Relaxed structures: SnGeS3

Sheets with different numbers of (100) layers were taken from layered SnGeS3, stacked as in the bulk. Each sheet stands free in vacuum, and its atoms and in-plane lattice relaxed.

A sheet of SnGeS3 (P21/c), 1 layer, relaxed in r2SCAN+rVV10 (VASP):
20
Lattice="6.7966 0 0 0 10.4275 0 0 0 20.1887" pbc="T T F"
S 2.362 2.397 6.44
S 5.76 2.817 6.44
Ge 4.098 2.3 7.832
Ge 0.7 2.913 7.832
S 4.343 0.219 8.563
S 0.944 4.995 8.563
Sn 5.135 5.946 9.18
Sn 1.737 9.695 9.18
S 0.742 1.702 9.667
S 4.14 3.511 9.667
S 2.657 6.916 10.521
S 6.055 8.725 10.521
Sn 5.06 0.732 11.009
Sn 1.662 4.481 11.009
S 5.852 5.432 11.625
S 2.454 10.209 11.625
Ge 6.096 7.514 12.356
Ge 2.698 8.127 12.356
S 1.036 7.611 13.749
S 4.434 8.031 13.749

A sheet of SnGeS3 (P21/c), 2 layers, relaxed in r2SCAN+rVV10 (VASP):
40
Lattice="6.8146 0 0 0 10.2817 0 0 0 27.1966" pbc="T T F"
S 2.4 2.34 6.401
S 5.807 2.801 6.401
Ge 4.15 2.223 7.78
Ge 0.743 2.918 7.78
S 4.423 0.141 8.491
S 1.016 5 8.491
Sn 5.207 5.885 9.16
Sn 1.8 9.537 9.16
S 0.778 1.735 9.637
S 4.186 3.406 9.637
S 2.767 6.877 10.469
S 6.174 8.545 10.469
Sn 5.13 0.762 10.938
Sn 1.723 4.378 10.938
S 5.888 5.28 11.606
S 2.481 10.143 11.606
Ge 6.205 7.351 12.308
Ge 2.797 8.072 12.308
S 0.379 2.258 13.512
S 3.787 2.883 13.512
S 1.163 7.398 13.685
S 4.57 8.024 13.685
Ge 2.152 2.21 14.889
Ge 5.559 2.931 14.889
S 2.468 0.139 15.59
S 5.876 5.002 15.59
Sn 3.226 5.903 16.259
Sn 6.634 9.519 16.259
S 5.59 1.737 16.728
S 2.182 3.404 16.728
S 0.764 6.875 17.56
S 4.171 8.547 17.56
Sn 3.149 0.745 18.037
Sn 6.557 4.396 18.037
S 3.934 5.282 18.705
S 0.526 10.141 18.705
Ge 4.207 7.364 19.417
Ge 0.799 8.059 19.417
S 5.956 7.481 20.796
S 2.549 7.941 20.796
